Relaxed structures: ZrTiO4

Films of ZrTiO4 with (001) faces were cut to different thicknesses. Each has the bulk's composition, and bare surfaces. Indices refer to the conventional cell of the ordered crystal (P21). The in-plane lattice was held at the bulk's, and all atoms relaxed.

The (001) surface of ZrTiO4 (P21), 5.1 Å film, relaxed in PBE (VASP):
12
Lattice="5.03 0 0 0 5.0906 0 0 0 17.7346" pbc="T T F"
O 4.996 4.657 6.658
Zr 1.833 0.062 6.931
O 3.29 1.261 7.744
O 2.765 3.66 7.661
O 1.049 0.742 8.632
Ti 4.372 4.89 8.553
O 0.654 3.287 9.102
Ti 2.361 2.345 9.182
O 3.443 3.807 9.991
O 3.968 1.115 10.074
Zr 4.899 2.607 10.803
O 1.737 2.111 11.076

The (001) surface of ZrTiO4 (P21), 15.4 Å film, relaxed in PBE (VASP):
36
Lattice="5.03 0 0 0 5.0906 0 0 0 28.0249" pbc="T T F"
O 0.03 4.598 6.715
Zr 1.899 0.132 6.911
O 3.246 1.45 7.569
O 2.826 3.836 7.857
O 1.009 0.968 8.486
Ti 4.495 4.794 8.602
Ti 2.355 2.294 9.09
O 0.599 3.487 9.265
O 3.834 1.115 9.975
O 3.306 3.731 10.261
O 1.612 1.722 10.892
Zr 4.873 2.691 11.233
Zr 2.713 0.151 11.648
O 0.935 4.265 11.988
O 4.233 1.243 12.643
O 3.759 3.689 12.926
O 1.916 0.909 13.567
Ti 0.29 4.742 13.834
Ti 3.116 2.196 14.191
O 1.489 3.454 14.458
O 4.676 1.144 15.099
O 4.203 3.788 15.382
O 2.47 1.719 16.036
Zr 0.692 2.696 16.377
Zr 3.563 0.146 16.792
O 1.794 4.267 17.133
O 0.1 1.185 17.764
O 4.602 3.661 18.05
O 2.807 0.942 18.76
Ti 1.05 4.839 18.935
Ti 3.941 2.248 19.423
O 2.397 3.514 19.539
O 0.58 1.29 20.168
O 0.159 3.995 20.456
Zr 1.506 2.677 21.114
O 3.375 2.053 21.31
